Relaxed structures: TiCoB3

Superlattices of TiCoB3 and HfCoB3 were built with (001) interfaces. Each has n planes of Ti and then n of Hf, and n was varied. Indices refer to the conventional cell of the ordered crystal (Cmcm). Each stands free: its atoms and lattice relaxed, so the two kinds of layer share one in-plane lattice. The two pure crystals are given unstrained, in the same structure.

TiCoB3 (Cmcm), relaxed in PBEsol (our DFT code):
{"group": "Cmcm", "cell": {"a": 3.093, "b": 17.398, "c": 2.995}, "sites": [["B", "4c", 0, 0.3195, 0.75], ["B", "4c", 0, 0.3732, 0.25], ["B", "4c", 0, 0.4747, 0.25], ["Co", "4c", 0, 0.2043, 0.75], ["Ti", "4c", 0, 0.0757, 0.25]]}

TiCoB3 (Cmcm), relaxed in vdW-DF2 (VASP):
{"group": "Cmcm", "cell": {"a": 3.215, "b": 17.61, "c": 3.031}, "sites": [["B", "4c", 0, 0.3213, 0.25], ["B", "4c", 0, 0.3735, 0.75], ["B", "4c", 0, 0.4749, 0.75], ["Co", "4c", 0, 0.2044, 0.25], ["Ti", "4c", 0, 0.0754, 0.75]]}

TiCoB3 (Cmcm), relaxed in r2SCAN+rVV10 (our DFT code):
{"group": "Cmcm", "cell": {"a": 3.113, "b": 17.403, "c": 3.0}, "sites": [["B", "4c", 0, 0.3194, 0.25], ["B", "4c", 0, 0.3729, 0.75], ["B", "4c", 0, 0.4747, 0.75], ["Co", "4c", 0, 0.2046, 0.25], ["Ti", "4c", 0, 0.0759, 0.75]]}

HfTiCo2B6 (Amm2), 1 + 1 superlattice, relaxed in PBEsol (our DFT code):
{"group": "Amm2", "cell": {"a": 3.044, "b": 3.188, "c": 17.574}, "sites": [["B", "2a", 0, 0, 0.3198], ["B", "2a", 0, 0, 0.522], ["B", "2a", 0, 0, 0.6309], ["B", "2b", 0.5, 0, 0.3717], ["B", "2b", 0.5, 0, 0.4716], ["B", "2b", 0.5, 0, 0.6831], ["Co", "2a", 0, 0, 0.2066], ["Co", "2b", 0.5, 0, 0.7964], ["Hf", "2b", 0.5, 0, 0.0756], ["Ti", "2a", 0, 0, 0.9222]]}

HfTiCo2B6 (Amm2), 1 + 1 superlattice, relaxed in vdW-DF2 (VASP):
{"group": "Amm2", "cell": {"a": 3.083, "b": 3.318, "c": 17.807}, "sites": [["B", "2a", 0, 0, 0.3216], ["B", "2a", 0, 0, 0.5212], ["B", "2a", 0, 0, 0.6312], ["B", "2b", 0.5, 0, 0.372], ["B", "2b", 0.5, 0, 0.4716], ["B", "2b", 0.5, 0, 0.6814], ["Co", "2a", 0, 0, 0.207], ["Co", "2b", 0.5, 0, 0.7963], ["Hf", "2b", 0.5, 0, 0.0753], ["Ti", "2a", 0, 0, 0.9223]]}

HfTiCo2B6 (Amm2), 1 + 1 superlattice, relaxed in r2SCAN+rVV10 (our DFT code):
{"group": "Amm2", "cell": {"a": 3.049, "b": 3.207, "c": 17.583}, "sites": [["B", "2a", 0, 0, 0.3197], ["B", "2a", 0, 0, 0.5219], ["B", "2a", 0, 0, 0.6312], ["B", "2b", 0.5, 0, 0.3715], ["B", "2b", 0.5, 0, 0.4716], ["B", "2b", 0.5, 0, 0.6832], ["Co", "2a", 0, 0, 0.2068], ["Co", "2b", 0.5, 0, 0.7962], ["Hf", "2b", 0.5, 0, 0.0758], ["Ti", "2a", 0, 0, 0.9221]]}

HfTiCo2B6 (C2/m), 2 + 2 superlattice, relaxed in PBEsol (our DFT code):
{"group": "C2/m", "cell": {"a": 17.569, "b": 3.191, "c": 6.085, "beta": 90.01}, "sites": [["B", "4i", 0.025, 0.5, 0.1208], ["B", "4i", 0.0263, 0.5, 0.6302], ["B", "4i", 0.1291, 0.5, 0.1205], ["B", "4i", 0.1292, 0.5, 0.6294], ["B", "4i", 0.1812, 0.5, 0.8753], ["B", "4i", 0.1823, 0.5, 0.3747], ["Co", "4i", 0.2049, 0, 0.1207], ["Co", "4i", 0.2051, 0, 0.6295], ["Hf", "4i", 0.077, 0, 0.3743], ["Ti", "4i", 0.0764, 0, 0.8757]]}

HfTiCo2B6 (C2/m), 2 + 2 superlattice, relaxed in vdW-DF2 (VASP):
{"group": "C2/m", "cell": {"a": 17.793, "b": 3.322, "c": 6.162, "beta": 90.01}, "sites": [["B", "4i", 0.0245, 0.5, 0.1207], ["B", "4i", 0.0262, 0.5, 0.6304], ["B", "4i", 0.1289, 0.5, 0.1205], ["B", "4i", 0.1289, 0.5, 0.6293], ["B", "4i", 0.1792, 0.5, 0.8752], ["B", "4i", 0.1807, 0.5, 0.3747], ["Co", "4i", 0.2051, 0, 0.1202], ["Co", "4i", 0.2054, 0, 0.6299], ["Hf", "4i", 0.0769, 0, 0.3741], ["Ti", "4i", 0.076, 0, 0.8758]]}

HfTiCo2B6 (C2/m), 2 + 2 superlattice, relaxed in r2SCAN+rVV10 (our DFT code):
{"group": "C2/m", "cell": {"a": 17.577, "b": 3.21, "c": 6.094, "beta": 90.01}, "sites": [["B", "4i", 0.0249, 0.5, 0.1208], ["B", "4i", 0.0263, 0.5, 0.6302], ["B", "4i", 0.1293, 0.5, 0.1205], ["B", "4i", 0.1294, 0.5, 0.6294], ["B", "4i", 0.1813, 0.5, 0.8752], ["B", "4i", 0.1824, 0.5, 0.3747], ["Co", "4i", 0.2052, 0, 0.1208], ["Co", "4i", 0.2054, 0, 0.6293], ["Hf", "4i", 0.0771, 0, 0.3743], ["Ti", "4i", 0.0765, 0, 0.8757]]}

HfCoB3 (Cmcm), relaxed in PBEsol (our DFT code):
{"group": "Cmcm", "cell": {"a": 3.274, "b": 17.731, "c": 3.089}, "sites": [["B", "4c", 0, 0.3174, 0.75], ["B", "4c", 0, 0.3685, 0.25], ["B", "4c", 0, 0.4744, 0.25], ["Co", "4c", 0, 0.2058, 0.75], ["Hf", "4c", 0, 0.0776, 0.25]]}

HfCoB3 (Cmcm), relaxed in vdW-DF2 (VASP):
{"group": "Cmcm", "cell": {"a": 3.408, "b": 17.977, "c": 3.128}, "sites": [["B", "4c", 0, 0.3192, 0.75], ["B", "4c", 0, 0.3685, 0.25], ["B", "4c", 0, 0.4748, 0.25], ["Co", "4c", 0, 0.2062, 0.75], ["Hf", "4c", 0, 0.0775, 0.25]]}

HfCoB3 (Cmcm), relaxed in r2SCAN+rVV10 (our DFT code):
{"group": "Cmcm", "cell": {"a": 3.292, "b": 17.744, "c": 3.093}, "sites": [["B", "4c", 0, 0.3174, 0.25], ["B", "4c", 0, 0.3684, 0.75], ["B", "4c", 0, 0.4745, 0.75], ["Co", "4c", 0, 0.206, 0.25], ["Hf", "4c", 0, 0.0778, 0.75]]}
